Relaxed structures: Y2ScAlN4

Shear strain was applied to Y2ScAlN4 between [1-100] and [11-20]. The strain is the decrease of the right angle between them, in hundredths of a radian. Only the atoms relaxed in the strained cells.

Y2ScAlN4 (R3m), +1.5% shear strain between [1-100] and [11-20], relaxed in PBEsol (VASP):
8
Lattice="0.0244 3.2496 0 -2.8264 -1.6459 0 -1.8762 -0.0141 10.5076" pbc="T T T"
N -0.926 1.602 1.113
Y -1.876 -0.017 2.539
N -2.802 1.609 3.992
Y -3.752 -0.013 5.427
N -1.876 0.009 6.856
Al -2.802 1.61 7.953
N -3.753 -0.046 9.077
Sc -1.876 -0.027 10.328

Y2ScAlN4 (R3m), +3% shear strain between [1-100] and [11-20], relaxed in PBEsol (VASP):
8
Lattice="0.0487 3.2496 0 -2.8386 -1.667 0 -1.8762 -0.0281 10.5076" pbc="T T T"
N -0.915 1.58 1.113
Y -1.877 -0.035 2.539
N -2.79 1.592 3.992
Y -3.752 -0.026 5.427
N -1.875 0.018 6.856
Al -2.788 1.597 7.953
N -3.754 -0.092 9.078
Sc -1.828 3.195 10.327

Y2ScAlN4 (R3m), +4.5% shear strain between [1-100] and [11-20], relaxed in PBEsol (VASP):
8
Lattice="0.0731 3.2496 0 -2.8508 -1.6881 0 -1.8762 -0.0422 10.5076" pbc="T T T"
N -0.904 1.557 1.114
Y -1.878 -0.052 2.538
N -2.778 1.575 3.992
Y -3.752 -0.04 5.426
N -1.873 0.027 6.855
Al -2.773 1.583 7.952
N -3.757 -0.138 9.079
Sc -1.803 3.169 10.327
